Crystal record: Ba2PdF6 (I4/mmm)

Ba2PdF6 was derived from Ba2NiF6 (I4/mmm) by replacing Ni by Pd.

Method
Structure relaxed by r2SCAN in the program VASP. Relaxed separately: PBEsol (Quantum ESPRESSO) and the machine-learned potential MACE-MPA-0.

Computing times, on virtual CPUs of a shared Intel Xeon server
Method | k-points | One run
r2SCAN (VASP) | 8×8×8 | not given
r2SCAN (GPAW) | 8×8×8 | 26 min on 2 CPUs
PBEsol (Quantum ESPRESSO) | 8×8×8 | not given
mBEEF (VASP) | 8×8×8 | not given
MACE-MPA-0 | n/a | under 1 s on 1 CPU
PBEsol+DMFT (w2dynamics) | 8×8×8 | not given
One run is the wall time to compute the 9-atom cell from scratch, at fixed geometry with those k-points, plus any analysis of its bands, orbitals and charges, which differs between methods. DMFT's k-points and times are for primitive cells, which can have fewer atoms, and one run covers its bands and all the iterations of its loop.

A machine-learned potential finds that this structure, once disturbed, distorts and gains at least 76 meV per atom. The density of states is a broadened average over interpolated bands, and can be 20% or more from the value at the Fermi level itself. A review of the runs doubts the band gap, density of states and formation energy from PBEsol (Quantum ESPRESSO), r2SCAN (VASP) and mBEEF (VASP), as a missing or small moment may come from starting with too little spin, or none.

Structure
data_Ba2PdF6
_symmetry_space_group_name_H-M 'I4/mmm'
_symmetry_Int_Tables_number 139
_cell_length_a 4.362
_cell_length_b 4.362
_cell_length_c 14.897
_cell_angle_alpha 90
_cell_angle_beta 90
_cell_angle_gamma 90
loop_
_atom_site_label
_atom_site_fract_x
_atom_site_fract_y
_atom_site_fract_z
F1 0 0.5 0
F2 0 0.5 0.25
F3 0 0 0.1343
Pd1 0 0 0
Ba1 0 0 0.347

Properties
Formation energy (eV/atom): r2SCAN gives −3.231, PBEsol gives −2.919
Volume per atom (Å³): r2SCAN gives 15.75, PBEsol gives 15.65, MACE-MPA-0 gives 16.87
Bulk modulus (GPa): MACE-MPA-0 gives 48
Density of states at E_F (states/eV per atom): r2SCAN gives 0.16, PBEsol gives 0.16

It has no band gap in r2SCAN, and the states at the Fermi level are mainly Pd d and F p. The hybrid HSE06 in the program VASP has no result, as it failed a test of convergence. Dynamical mean-field theory (PBEsol+DMFT in w2dynamics; U = 5.2 eV and J = 0.7 eV on Pd d; a static U of 12 eV on F p) describes the paramagnet at 600 K. Such results depend on U and J, and a gap is typically 0.6 eV off. The paramagnet is an insulator, whose states are 73% Pd d just below the gap and 91% just above. It has a gap of about 3.4 eV and unscreened d moments of up to 1.8 μB.

Stability
At 0 K, MACE-MPA-0 finds it unstable, with imaginary vibration in a supercell of 36 atoms (down to 204i cm⁻¹).